Relaxed structures: HfTi3Si4

In HfTi3Si4, every Ti atom was replaced by V, Zr, Nb or Ta. Each began in the structure of HfTi3Si4, and the atoms and the lattice relaxed within its symmetry.

HfV3Si4 (Pm), relaxed in PBE (GPAW):
{"group": "Pm", "cell": {"a": 4.933, "b": 3.698, "c": 6.306, "beta": 91.44}, "sites": [["Hf", "1b", 0.3643, 0.5, 0.322], ["Si", "1a", 0.1388, 0, 0.5654], ["Si", "1a", 0.352, 0, 0.0223], ["Si", "1b", 0.6583, 0.5, 0.9461], ["Si", "1b", 0.8562, 0.5, 0.4665], ["V", "1a", 0.63, 0, 0.6742], ["V", "1a", 0.8672, 0, 0.1802], ["V", "1b", 0.1332, 0.5, 0.8233]]}

HfZr3Si4 (Pm), relaxed in PBE (GPAW):
{"group": "Pm", "cell": {"a": 5.303, "b": 3.8, "c": 6.985, "beta": 90.08}, "sites": [["Hf", "1b", 0.3746, 0.5, 0.6758], ["Si", "1a", 0.1394, 0, 0.458], ["Si", "1a", 0.3611, 0, 0.9563], ["Si", "1b", 0.6386, 0.5, 0.0424], ["Si", "1b", 0.861, 0.5, 0.5433], ["Zr", "1a", 0.6253, 0, 0.3245], ["Zr", "1a", 0.874, 0, 0.8236], ["Zr", "1b", 0.1261, 0.5, 0.1762]]}

HfNb3Si4 (Pm), relaxed in PBE (GPAW):
{"group": "Pm", "cell": {"a": 5.101, "b": 3.767, "c": 6.637, "beta": 90.54}, "sites": [["Hf", "1b", 0.3724, 0.5, 0.3242], ["Nb", "1a", 0.6238, 0, 0.6738], ["Nb", "1a", 0.8727, 0, 0.1802], ["Nb", "1b", 0.1297, 0.5, 0.822], ["Si", "1a", 0.1355, 0, 0.5505], ["Si", "1a", 0.3591, 0, 0.0372], ["Si", "1b", 0.6449, 0.5, 0.9521], ["Si", "1b", 0.8619, 0.5, 0.46]]}

HfTa3Si4 (Pm), relaxed in PBE (GPAW):
{"group": "Pm", "cell": {"a": 5.055, "b": 3.827, "c": 6.563, "beta": 90.55}, "sites": [["Hf", "1b", 0.371, 0.5, 0.3238], ["Si", "1a", 0.135, 0, 0.5494], ["Si", "1a", 0.3614, 0, 0.0376], ["Si", "1b", 0.6424, 0.5, 0.9531], ["Si", "1b", 0.8621, 0.5, 0.4598], ["Ta", "1a", 0.626, 0, 0.6755], ["Ta", "1a", 0.873, 0, 0.1773], ["Ta", "1b", 0.1291, 0.5, 0.8235]]}

HfV3Si4 (Pm), held on the lattice of HfTi3Si4, relaxed in PBE (GPAW):
{"group": "Pm", "cell": {"a": 5.084, "b": 3.685, "c": 6.649, "beta": 90.51}, "sites": [["Hf", "1b", 0.3698, 0.5, 0.3217], ["Si", "1a", 0.1398, 0, 0.5648], ["Si", "1a", 0.3485, 0, 0.0238], ["Si", "1b", 0.6598, 0.5, 0.9464], ["Si", "1b", 0.8566, 0.5, 0.465], ["V", "1a", 0.6239, 0, 0.6728], ["V", "1a", 0.8684, 0, 0.1856], ["V", "1b", 0.1333, 0.5, 0.8198]]}
